V2MoAl (P42/mmc)

The starting structure is a calculated one from the Open Quantum Materials Database.

Structure relaxed by PBEsol in our DFT code. Also run on that structure: SCAN+rVV10 (VASP). Relaxed separately: the hybrid HSE06 (our DFT code) and the machine-learned potential PET-OMAD-S.

Computing times, on virtual CPUs of a shared AMD EPYC server
Method | k-points | One run
PBEsol (our DFT code) | 8×8×8 | 32 s on 1 CPU
r2SCAN (our DFT code) | 8×8×8 | 53 s on 1 CPU
SCAN+rVV10 (VASP) | 8×8×8 | not given
HSEsol (our DFT code) | 7×7×7 | 45 s on 4 CPUs
HSE06 (our DFT code) | 7×7×7 | 42 s on 6 CPUs
PET-OMAD-S | n/a | under 1 s on 1 CPU
PBEsol+DMFT (w2dynamics) | 8×8×8 | not given
One run is the wall time to compute the 8-atom cell from scratch, at fixed geometry with those k-points, plus any analysis of its bands, orbitals and charges, which differs between methods. DMFT's k-points and times are for primitive cells, which can have fewer atoms, and one run covers its bands and all the iterations of its loop.

PBEsol: This metal's phonons change too much with the k-mesh or smearing to give. HSE06 tends to make a metal's bands too wide and its moments too large, so a GGA is often nearer to measurement. SCAN+rVV10 is the meta-GGA SCAN with nonlocal correlation for dispersion forces. The density of states is a broadened average over interpolated bands, and can be 20% or more from the value at the Fermi level itself.

Property | Method and value
Formation energy (eV/atom) | PBEsol gives −0.173, HSE06 gives −0.202, PET-OMAD-S gives −0.179
Volume per atom (Å³) | PBEsol gives 13.95, HSE06 gives 14.03, PET-OMAD-S gives 13.92
Bulk modulus (GPa) | PBEsol gives 195, PET-OMAD-S gives 177
Density of states at E_F (states/eV per atom) | PBEsol gives 1.32, HSE06 gives 0.70, SCAN+rVV10 gives 1.19
Shear modulus (GPa) | PBEsol gives 60, PET-OMAD-S gives 72
Debye temperature from elasticity (K) | PBEsol gives 418, PET-OMAD-S gives 455

It has no band gap in PBEsol, and the states at the Fermi level are mainly V d. It has none in HSEsol or HSE06 either. Dynamical mean-field theory (PBEsol+DMFT in w2dynamics; U = 3.2 eV and J = 0.53 eV on Mo d; U = 4.9 eV and J = 0.64 eV on V d) describes the paramagnet at 600 K. Such results depend on U and J. The paramagnet is a Fermi liquid. It has a mass enhancement of 1.3 and no large unscreened d moment.

At 0 K, PBEsol finds no imaginary vibration in a supercell of 216 atoms.

data_V2MoAl
_symmetry_space_group_name_H-M 'P42/mmc'
_symmetry_Int_Tables_number 131
_cell_length_a 4.762
_cell_length_b 4.762
_cell_length_c 4.92
_cell_angle_alpha 90
_cell_angle_beta 90
_cell_angle_gamma 90
loop_
_atom_site_label
_atom_site_fract_x
_atom_site_fract_y
_atom_site_fract_z
Al1 0 0.5 0
V1 0.2553 0 0
Mo1 0.5 0.5 0.25